Relaxed structures: Al4P3As

The amount of Ge in strained Al4P3As was varied, by putting it in place of one Al atom (next to 2 As and 2 P) in cells of 32, 16 and 8 atoms. In each cell the atoms and the lattice normal to the strained plane relaxed.

Al4P3As (P-4m2), under +1.5% of biaxial strain in the (001) plane, relaxed in AM05 (VASP):
{"group": "P-4m2", "cell": {"a": 3.993, "c": 10.8}, "sites": [["Al", "2g", 0, 0.5, 0.1225], ["Al", "2g", 0, 0.5, 0.6321], ["As", "1d", 0, 0, 0.5], ["P", "1a", 0, 0, 0], ["P", "2f", 0.5, 0.5, 0.2451]]}

Al4P3As (P-4m2), under +1.5% of biaxial strain in the (001) plane, relaxed in LAK (VASP):
{"group": "P-4m2", "cell": {"a": 3.993, "c": 10.937}, "sites": [["Al", "2g", 0, 0.5, 0.1224], ["Al", "2g", 0, 0.5, 0.6322], ["As", "1d", 0, 0, 0.5], ["P", "1a", 0, 0, 0], ["P", "2f", 0.5, 0.5, 0.245]]}

Ge substituting for Al (next to 2 As and 2 P) in Al4P3As (P-4m2), under +1.5% of biaxial strain in the (001) plane, 12.5% Ge, relaxed in PBE (GPAW):
16
Lattice="-3.9932 3.9932 0 -3.9932 -3.9932 0 0 -3.9932 11.0065" pbc="T T T"
Al -3.993 -1.997 1.334
Al -3.993 1.997 1.334
P -5.99 -2.038 2.669
P -1.997 -1.955 2.669
Al -1.997 0 4.016
Ge -5.99 0 4.055
As -4.055 -3.993 5.527
As -3.931 0 5.527
Al -3.993 -5.99 6.981
Al -3.993 -1.997 6.981
P -5.99 -1.986 8.317
P -1.997 -2.007 8.317
Al -5.99 -3.993 9.646
Al -1.997 -3.993 9.678
P -7.977 -3.993 11.003
P -4.002 -3.993 11.003

Ge substituting for Al (next to 2 As and 2 P) in Al4P3As (P-4m2), under +1.5% of biaxial strain in the (001) plane, 12.5% Ge, relaxed in AM05 (VASP):
16
Lattice="-3.9932 3.9932 0 -3.9932 -3.9932 0 0 -3.9932 10.7932" pbc="T T T"
P -7.982 0 0.001
P -3.998 0 0.001
Al -3.993 -1.997 1.315
Al -3.993 1.997 1.315
P -5.99 -2.027 2.629
P -1.997 -1.966 2.629
Al -1.997 0 3.937
Ge -5.99 0 3.973
As -4.043 -3.993 5.41
As -3.943 0 5.41
Al -3.993 -5.99 6.839
Al -3.993 -1.997 6.839
P -5.99 -1.991 8.152
P -1.997 -2.002 8.152
Al -5.99 -3.993 9.465
Al -1.997 -3.993 9.486

Ge substituting for Al (next to 2 As and 2 P) in Al4P3As (P-4m2), under +1.5% of biaxial strain in the (001) plane, 12.5% Ge, relaxed in LAK (VASP):
16
Lattice="-3.9932 3.9932 0 -3.9932 -3.9932 0 0 -3.9932 11.0198" pbc="T T T"
Al -3.993 -1.997 1.331
Al -3.993 1.997 1.331
P -5.99 -2.062 2.658
P -1.997 -1.932 2.658
Al -1.997 0 4.026
Ge -5.99 0 4.056
As -4.063 -3.993 5.549
As -3.923 0 5.549
Al -3.993 -5.99 6.993
Al -3.993 -1.997 6.993
P -5.99 -1.983 8.33
P -1.997 -2.01 8.33
Al -5.99 -3.993 9.658
Al -1.997 -3.993 9.691
P -7.975 -3.993 11.013
P -4.005 -3.993 11.013

Ge substituting for Al (next to 2 As and 2 P) in Al4P3As (P-4m2), under +1.5% of biaxial strain in the (001) plane, 25% Ge, relaxed in PBE (GPAW):
8
Lattice="3.9932 0 0 0 3.9932 0 0 0 11.0117" pbc="T T T"
P 0 0 0.001
Al 0 1.997 1.331
P 1.997 1.997 2.67
Ge 1.997 0 4.03
As 0 0 5.527
Al 0 1.997 6.992
P 1.997 1.997 8.32
Al 1.997 0 9.671

Ge substituting for Al (next to 2 As and 2 P) in Al4P3As (P-4m2), under +1.5% of biaxial strain in the (001) plane, 25% Ge, relaxed in AM05 (VASP):
8
Lattice="3.9932 0 0 0 3.9932 0 0 0 10.7868" pbc="T T T"
P 0 0 0.007
Al 0 1.997 1.314
P 1.997 1.997 2.63
Ge 1.997 0 3.946
As 0 0 5.399
Al 0 1.997 6.84
P 1.997 1.997 8.145
Al 1.997 0 9.473

Ge substituting for Al (next to 2 As and 2 P) in Al4P3As (P-4m2), under +1.5% of biaxial strain in the (001) plane, 25% Ge, relaxed in LAK (VASP):
8
Lattice="3.9932 0 0 0 3.9932 0 0 0 11.0129" pbc="T T T"
P 0 0 0
Al 0 1.997 1.328
P 1.997 1.997 2.656
Ge 1.997 0 4.027
As 0 0 5.538
Al 0 1.997 6.996
P 1.997 1.997 8.326
Al 1.997 0 9.673
